Relaxed structures: BiAs3Se6

Biaxial strain was applied to BiAs3Se6 in the (001) plane. Positive strain is tensile. Indices refer to the conventional cell of the ordered crystal (P21/m). The atoms and the rest of the lattice relaxed, so that the only stress is the imposed one.

BiAs3Se6 (P21/m), relaxed in HSE06 (VASP):
{"group": "P2_1/m", "cell": {"a": 11.725, "b": 3.829, "c": 12.596, "beta": 107.67}, "sites": [["As", "2e", 0.093, 0.25, 0.842], ["As", "2e", 0.3675, 0.75, 0.9449], ["As", "2e", 0.4024, 0.25, 0.3699], ["Bi", "2e", 0.1665, 0.75, 0.488], ["Se", "2e", 0.0114, 0.25, 0.3694], ["Se", "2e", 0.1389, 0.75, 0.9772], ["Se", "2e", 0.252, 0.75, 0.3005], ["Se", "2e", 0.2711, 0.25, 0.7868], ["Se", "2e", 0.3928, 0.25, 0.5551], ["Se", "2e", 0.4346, 0.25, 0.0949]]}

BiAs3Se6 (P21/m), -1.5% biaxial strain in the (001) plane, relaxed in HSE06 (VASP):
{"group": "P2_1/m", "cell": {"a": 11.564, "b": 3.773, "c": 12.819, "beta": 105.23}, "sites": [["As", "2e", 0.095, 0.25, 0.8492], ["As", "2e", 0.3687, 0.75, 0.947], ["As", "2e", 0.4088, 0.25, 0.3704], ["Bi", "2e", 0.1607, 0.75, 0.4784], ["Se", "2e", 0.0056, 0.25, 0.3649], ["Se", "2e", 0.137, 0.75, 0.9815], ["Se", "2e", 0.2598, 0.75, 0.2981], ["Se", "2e", 0.2766, 0.25, 0.7939], ["Se", "2e", 0.3857, 0.25, 0.5488], ["Se", "2e", 0.431, 0.25, 0.0944]]}

BiAs3Se6 (P21/m), -1.5% biaxial strain in the (001) plane, relaxed in PBEsol (GPAW) (doubtful: it relaxed to a cell whose proportions differ from the given one's by over 8%):
{"group": "P2_1/m", "cell": {"a": 11.443, "b": 3.773, "c": 11.812, "beta": 107.94}, "sites": [["As", "2e", 0.0744, 0.25, 0.8321], ["As", "2e", 0.3584, 0.75, 0.9438], ["As", "2e", 0.4032, 0.25, 0.3598], ["Bi", "2e", 0.1786, 0.75, 0.5083], ["Se", "2e", 0.0155, 0.25, 0.3682], ["Se", "2e", 0.136, 0.75, 0.9824], ["Se", "2e", 0.2457, 0.75, 0.2916], ["Se", "2e", 0.2595, 0.25, 0.7702], ["Se", "2e", 0.3986, 0.25, 0.5659], ["Se", "2e", 0.4324, 0.25, 0.1037]]}

BiAs3Se6 (P21/m), -1.5% biaxial strain in the (001) plane, relaxed in r2SCAN (VASP):
{"group": "P2_1/m", "cell": {"a": 11.601, "b": 3.797, "c": 12.601, "beta": 105.31}, "sites": [["As", "2e", 0.0918, 0.25, 0.8495], ["As", "2e", 0.3672, 0.75, 0.9471], ["As", "2e", 0.4085, 0.25, 0.3691], ["Bi", "2e", 0.1631, 0.75, 0.4825], ["Se", "2e", 0.0079, 0.25, 0.3645], ["Se", "2e", 0.1373, 0.75, 0.9851], ["Se", "2e", 0.2589, 0.75, 0.295], ["Se", "2e", 0.2719, 0.25, 0.7895], ["Se", "2e", 0.3863, 0.25, 0.5525], ["Se", "2e", 0.4322, 0.25, 0.098]]}

BiAs3Se6 (P21/m), -0.75% biaxial strain in the (001) plane, relaxed in HSE06 (VASP):
{"group": "P2_1/m", "cell": {"a": 11.649, "b": 3.801, "c": 12.7, "beta": 106.43}, "sites": [["As", "2e", 0.0942, 0.25, 0.8463], ["As", "2e", 0.3682, 0.75, 0.9461], ["As", "2e", 0.4058, 0.25, 0.3701], ["Bi", "2e", 0.1635, 0.75, 0.4828], ["Se", "2e", 0.0085, 0.25, 0.3669], ["Se", "2e", 0.1382, 0.75, 0.9801], ["Se", "2e", 0.256, 0.75, 0.2991], ["Se", "2e", 0.2738, 0.25, 0.7907], ["Se", "2e", 0.3892, 0.25, 0.5519], ["Se", "2e", 0.4331, 0.25, 0.0949]]}

BiAs3Se6 (P21/m), -0.75% biaxial strain in the (001) plane, relaxed in PBEsol (GPAW):
{"group": "P2_1/m", "cell": {"a": 11.53, "b": 3.801, "c": 11.784, "beta": 108.88}, "sites": [["As", "2e", 0.0749, 0.25, 0.8302], ["As", "2e", 0.3586, 0.75, 0.9444], ["As", "2e", 0.4008, 0.25, 0.3607], ["Bi", "2e", 0.18, 0.75, 0.511], ["Se", "2e", 0.0164, 0.25, 0.3704], ["Se", "2e", 0.1374, 0.75, 0.9812], ["Se", "2e", 0.2436, 0.75, 0.293], ["Se", "2e", 0.2587, 0.25, 0.7694], ["Se", "2e", 0.4009, 0.25, 0.5684], ["Se", "2e", 0.4347, 0.25, 0.1043]]}

BiAs3Se6 (P21/m), -0.75% biaxial strain in the (001) plane, relaxed in r2SCAN (VASP):
{"group": "P2_1/m", "cell": {"a": 11.686, "b": 3.826, "c": 12.506, "beta": 106.39}, "sites": [["As", "2e", 0.091, 0.25, 0.8473], ["As", "2e", 0.3667, 0.75, 0.9468], ["As", "2e", 0.4061, 0.25, 0.3693], ["Bi", "2e", 0.1656, 0.75, 0.4864], ["Se", "2e", 0.0106, 0.25, 0.3666], ["Se", "2e", 0.1381, 0.75, 0.984], ["Se", "2e", 0.2558, 0.75, 0.2963], ["Se", "2e", 0.2692, 0.25, 0.7874], ["Se", "2e", 0.3896, 0.25, 0.5555], ["Se", "2e", 0.4346, 0.25, 0.0987]]}

BiAs3Se6 (P21/m), +0.75% biaxial strain in the (001) plane, relaxed in HSE06 (VASP):
{"group": "P2_1/m", "cell": {"a": 11.822, "b": 3.859, "c": 12.487, "beta": 108.97}, "sites": [["As", "2e", 0.0925, 0.25, 0.8388], ["As", "2e", 0.367, 0.75, 0.9441], ["As", "2e", 0.3989, 0.25, 0.3698], ["Bi", "2e", 0.1695, 0.75, 0.4932], ["Se", "2e", 0.0141, 0.25, 0.3722], ["Se", "2e", 0.1408, 0.75, 0.9756], ["Se", "2e", 0.2482, 0.75, 0.302], ["Se", "2e", 0.2681, 0.25, 0.7831], ["Se", "2e", 0.3967, 0.25, 0.5588], ["Se", "2e", 0.4364, 0.25, 0.0952]]}

BiAs3Se6 (P21/m), +0.75% biaxial strain in the (001) plane, relaxed in PBEsol (GPAW):
{"group": "P2_1/m", "cell": {"a": 11.704, "b": 3.859, "c": 11.739, "beta": 110.61}, "sites": [["As", "2e", 0.077, 0.25, 0.828], ["As", "2e", 0.3595, 0.75, 0.9457], ["As", "2e", 0.3967, 0.25, 0.3619], ["Bi", "2e", 0.1822, 0.75, 0.5145], ["Se", "2e", 0.0178, 0.25, 0.3739], ["Se", "2e", 0.141, 0.75, 0.98], ["Se", "2e", 0.24, 0.75, 0.2954], ["Se", "2e", 0.2579, 0.25, 0.7688], ["Se", "2e", 0.4053, 0.25, 0.5726], ["Se", "2e", 0.4392, 0.25, 0.1058]]}

BiAs3Se6 (P21/m), +0.75% biaxial strain in the (001) plane, relaxed in r2SCAN (VASP):
{"group": "P2_1/m", "cell": {"a": 11.858, "b": 3.884, "c": 12.366, "beta": 108.56}, "sites": [["As", "2e", 0.0904, 0.25, 0.843], ["As", "2e", 0.3663, 0.75, 0.9463], ["As", "2e", 0.4007, 0.25, 0.37], ["Bi", "2e", 0.17, 0.75, 0.4936], ["Se", "2e", 0.0149, 0.25, 0.371], ["Se", "2e", 0.1404, 0.75, 0.9816], ["Se", "2e", 0.2497, 0.75, 0.2991], ["Se", "2e", 0.2649, 0.25, 0.7833], ["Se", "2e", 0.396, 0.25, 0.5614], ["Se", "2e", 0.4391, 0.25, 0.0998]]}

BiAs3Se6 (P21/m), +1.5% biaxial strain in the (001) plane, relaxed in HSE06 (VASP) (doubtful: two programs disagree under PBEsol):
{"group": "P2_1/m", "cell": {"a": 11.91, "b": 3.887, "c": 12.425, "beta": 110.0}, "sites": [["As", "2e", 0.0926, 0.25, 0.8367], ["As", "2e", 0.367, 0.75, 0.9438], ["As", "2e", 0.3964, 0.25, 0.37], ["Bi", "2e", 0.1716, 0.75, 0.4964], ["Se", "2e", 0.016, 0.25, 0.3743], ["Se", "2e", 0.1427, 0.75, 0.9745], ["Se", "2e", 0.2456, 0.75, 0.3032], ["Se", "2e", 0.2663, 0.25, 0.7809], ["Se", "2e", 0.3999, 0.25, 0.5616], ["Se", "2e", 0.4382, 0.25, 0.0955]]}

BiAs3Se6 (P21/m), +1.5% biaxial strain in the (001) plane, relaxed in PBEsol (GPAW) (doubtful: two programs disagree under PBEsol):
{"group": "P2_1/m", "cell": {"a": 11.728, "b": 3.887, "c": 11.792, "beta": 111.47}, "sites": [["As", "2e", 0.0537, 0.75, 0.6398], ["As", "2e", 0.1729, 0.25, 0.9216], ["As", "2e", 0.3624, 0.75, 0.3948], ["Bi", "2e", 0.4843, 0.75, 0.8169], ["Se", "2e", 0.0206, 0.75, 0.8567], ["Se", "2e", 0.1064, 0.75, 0.4412], ["Se", "2e", 0.2313, 0.25, 0.7422], ["Se", "2e", 0.2965, 0.25, 0.2384], ["Se", "2e", 0.3755, 0.75, 0.0183], ["Se", "2e", 0.4257, 0.25, 0.5924]]}

BiAs3Se6 (P21/m), +1.5% biaxial strain in the (001) plane, relaxed in r2SCAN (VASP) (doubtful: two programs disagree under PBEsol):
{"group": "P2_1/m", "cell": {"a": 11.946, "b": 3.913, "c": 12.316, "beta": 109.55}, "sites": [["As", "2e", 0.0907, 0.25, 0.8412], ["As", "2e", 0.3663, 0.75, 0.9462], ["As", "2e", 0.3983, 0.25, 0.3703], ["Bi", "2e", 0.1718, 0.75, 0.4965], ["Se", "2e", 0.0166, 0.25, 0.3731], ["Se", "2e", 0.142, 0.75, 0.9805], ["Se", "2e", 0.2472, 0.75, 0.3005], ["Se", "2e", 0.2634, 0.25, 0.7818], ["Se", "2e", 0.399, 0.25, 0.564], ["Se", "2e", 0.4411, 0.25, 0.1002]]}

BiAs3Se6 (P21/m), +1.5% biaxial strain in the (001) plane, other dimensions held, relaxed in HSE06 (VASP):
{"group": "P2_1/m", "cell": {"a": 11.911, "b": 3.887, "c": 12.581, "beta": 108.06}, "sites": [["As", "2e", 0.0976, 0.25, 0.8419], ["As", "2e", 0.3689, 0.75, 0.9449], ["As", "2e", 0.4022, 0.25, 0.372], ["Bi", "2e", 0.1677, 0.75, 0.4884], ["Se", "2e", 0.0157, 0.25, 0.3718], ["Se", "2e", 0.1421, 0.75, 0.9762], ["Se", "2e", 0.2538, 0.75, 0.3036], ["Se", "2e", 0.2724, 0.25, 0.787], ["Se", "2e", 0.3954, 0.25, 0.5578], ["Se", "2e", 0.4359, 0.25, 0.0939]]}

BiAs3Se6 (P21/m), +1.5% biaxial strain in the (001) plane, other dimensions held, relaxed in PBEsol (GPAW):
{"group": "P2_1/m", "cell": {"a": 11.776, "b": 3.887, "c": 11.791, "beta": 110.02}, "sites": [["As", "2e", 0.0561, 0.75, 0.6396], ["As", "2e", 0.1713, 0.25, 0.9194], ["As", "2e", 0.3629, 0.75, 0.3988], ["Bi", "2e", 0.489, 0.75, 0.8194], ["Se", "2e", 0.0214, 0.75, 0.8571], ["Se", "2e", 0.1023, 0.75, 0.436], ["Se", "2e", 0.2321, 0.25, 0.7413], ["Se", "2e", 0.2964, 0.25, 0.244], ["Se", "2e", 0.3739, 0.75, 0.019], ["Se", "2e", 0.4287, 0.25, 0.5958]]}

BiAs3Se6 (P21/m), +1.5% biaxial strain in the (001) plane, other dimensions held, relaxed in r2SCAN (VASP):
{"group": "P2_1/m", "cell": {"a": 11.948, "b": 3.913, "c": 12.449, "beta": 107.81}, "sites": [["As", "2e", 0.0949, 0.25, 0.8451], ["As", "2e", 0.3678, 0.75, 0.9465], ["As", "2e", 0.4032, 0.25, 0.3717], ["Bi", "2e", 0.1684, 0.75, 0.4894], ["Se", "2e", 0.0163, 0.25, 0.3708], ["Se", "2e", 0.1416, 0.75, 0.9813], ["Se", "2e", 0.2543, 0.75, 0.3005], ["Se", "2e", 0.2683, 0.25, 0.7858], ["Se", "2e", 0.3949, 0.25, 0.5602], ["Se", "2e", 0.438, 0.25, 0.098]]}
